Crystal record: Hf2ZrCoCu2Al3 (Amm2)

The starting structure is a calculated one from the Open Quantum Materials Database.

r2SCAN: meta-GGA DFT (our DFT code), gave the structure
HSE06: hybrid DFT (our DFT code), at the r2SCAN geometry
PBEsol: plane-wave DFT (our DFT code), relaxed for itself
PET-OMat-S: machine-learned potential, relaxed for itself

Computing times, on virtual CPUs of a shared AMD EPYC server
Method | k-points | One run
r2SCAN (our DFT code) | 8×6×6 | 1.9 min on 1 CPU
r2SCAN (VASP) | 8×6×6 | not given
PBEsol (our DFT code) | 8×6×6 | 77 s on 1 CPU
r2SCAN (our DFT code, second run) | 8×6×6 | 2.2 min on 2 CPUs
HSE06 (our DFT code) | 8×6×6 | 82 s on 8 CPUs
HSE12s (our DFT code) | 8×6×6 | 1.8 min on 8 CPUs
PET-OMat-S | n/a | under 1 s on 1 CPU
One run is the wall time to compute the 9-atom cell from scratch, at fixed geometry with those k-points, plus any analysis of its bands, orbitals and charges, which differs between methods.

The properties listed below are for a state with no moment on Co. HSE06 tends to make a metal's bands too wide and its moments too large, so a GGA is often nearer to measurement. The density of states is a broadened average over interpolated bands, and can be 20% or more from the value at the Fermi level itself.

Property | r2SCAN | HSE06 | PBEsol | PET-OMat-S
Formation energy (eV/atom) | −0.497 | n/a | −0.492 | −0.473
Volume per atom (Å³) | 15.93 | n/a | 15.70 | 16.13
Bulk modulus (GPa) | n/a | n/a | 144 | 126
Density of states at E_F (states/eV per atom) | 0.65 | 0.49 | 0.72 | n/a
Shear modulus (GPa) | n/a | n/a | 73 | 60
Debye temperature from elasticity (K) | n/a | n/a | 390 | 356
Highest phonon at Γ (cm⁻¹) | n/a | n/a | 376 | 356

It has no band gap in r2SCAN. It has none in HSE06 or HSE12s either.

At 0 K, PBEsol finds no imaginary vibration at the zone centre.

The crystal is orthorhombic (Amm2). Its primitive cell in fractional coordinates:
a, b, c = 4.009, 6.44, 6.44 Å; α, β, γ = 120.42°, 90°, 90°
Al 0.5 0.9609 0.9609
Al 0.5 0.444 0.203
Al 0.5 0.203 0.444
Co 0 0.1985 0.1985
Cu 0.5 0.8722 0.5352
Cu 0.5 0.5352 0.8722
Zr 0 0.6103 0.6103
Hf 0 0.2032 0.7971
Hf 0 0.7971 0.2032